Computed properties of Hf3Nb4 (Fmm2)

The starting structure is that of Nb (Im-3m), with 3/7 of the Nb replaced by Hf in one ordered arrangement.

How was it computed?
The geometry is from PBE (VASP, 450 eV cutoff) under symmetry constraints. Values from the machine-learned potential PET-OMat-S follow a separate relaxation.

Computing times, on virtual CPUs of a shared server
Method | k-points | One run
PBE (VASP) | 13×13×13 | 4 min on 16 CPUs
PET-OMat-S | n/a | under 1 s on 1 CPU
One run is the wall time to compute the 7-atom cell from scratch, at fixed geometry with those k-points, plus any analysis of its bands, orbitals and charges, which differs between methods.

A machine-learned potential finds that this structure, once disturbed, distorts and gains at least 9 meV per atom. The density of states is a broadened average over interpolated bands, and can be 20% or more from the value at the Fermi level itself. The k-mesh alone can make changes of about 3% in the density of states, so its trend here is hardly resolved.

Where are the atoms?
The crystal is orthorhombic (Fmm2). Its primitive cell in extended XYZ format, in Å:
7
Lattice="2.4812 1.6812 0 2.4812 -1.6812 0 0 1.6812 -16.5918" pbc="T T T"
Nb 2.481 0 -16.421
Nb 2.481 1.681 -4.656
Nb 2.481 0 -12.077
Nb 2.481 1.681 -14.257
Hf 2.481 0 -2.26
Hf 2.481 0 -6.996
Hf 2.481 1.681 -9.7

What does the calculation predict?
Formation energy (eV/atom): PBE gives 0.096, PET-OMat-S gives 0.094
Volume per atom (Å³): PBE gives 19.77, PET-OMat-S gives 19.91
Density of states at E_F (states/eV per atom): PBE gives 1.53

It has no band gap in PBE, and the states at the Fermi level are mainly Nb d and Hf d.

What is known of its stability?
At 0 K, PET-OMat-S finds it unstable, with imaginary vibration at the zone centre (down to 50i cm⁻¹). In PBE it is unstable against its elements.